Orthorhombic Mg4Sc4CoNi from first principles

Mg4Sc4CoNi was derived from Mg2Sc2Co (I4/mmm) by replacing 50% of the Co by Ni in an ordered pattern.

Method
The geometry is from PBEsol (VASP, 450 eV cutoff) under symmetry constraints. Single-point runs followed with mBEEF (VASP). Values from the machine-learned potential SevenNet-l3i5 follow a separate relaxation.

Computing times, on virtual CPUs of a shared Intel Xeon server
Method | k-points | One run
PBEsol (VASP) | 7×7×7 | 3.3 min on 6 CPUs
mBEEF (VASP) | 7×7×7 | 12 min on 8 CPUs
r2SCAN (VASP) | 7×7×7 | 5.5 min on 16 CPUs
SevenNet-l3i5 | n/a | under 1 s on 1 CPU
One run is the wall time to compute the 10-atom cell from scratch, at fixed geometry with those k-points, plus any analysis of its bands, orbitals and charges, which differs between methods.

mBEEF is a meta-GGA that was fitted to molecules, solids and adsorption together. The spins were started parallel, and another order may lie lower.

Structure
The crystal is orthorhombic (Cmmm). Its primitive cell in JSON:
{"lattice_angstrom": [[-3.1521, 3.1521, 0.0], [-3.1519, -3.1519, 0.0], [1.5759, 1.5759, 9.8584]], "species": ["Mg", "Mg", "Mg", "Mg", "Sc", "Sc", "Sc", "Sc", "Ni", "Co"], "fractional": [[0.0, 0.1945, 0.3889], [0.5, 0.6944, 0.3888], [0.5, 0.3056, 0.6112], [0.0, 0.8055, 0.6111], [0.0, 0.4244, 0.8489], [0.5, 0.9246, 0.8491], [0.5, 0.0754, 0.1509], [0.0, 0.5756, 0.1511], [0.0, 0.0, 0.0], [0.5, 0.5, 0.0]]}

Stability
At 0 K, SevenNet-l3i5 finds no imaginary vibration in a supercell of 40 atoms.

Properties
Property | Method and value
Formation energy (eV/atom) | PBEsol gives −0.214, SevenNet-l3i5 gives −0.223
Spin moment per atom (μB) | PBEsol gives 0.02, mBEEF gives 0.15
Volume per atom (Å³) | PBEsol gives 19.59, SevenNet-l3i5 gives 20.08
Bulk modulus (GPa) | SevenNet-l3i5 gives 56

It has no band gap in PBEsol, and the states at the Fermi level are mainly Sc d and Co d.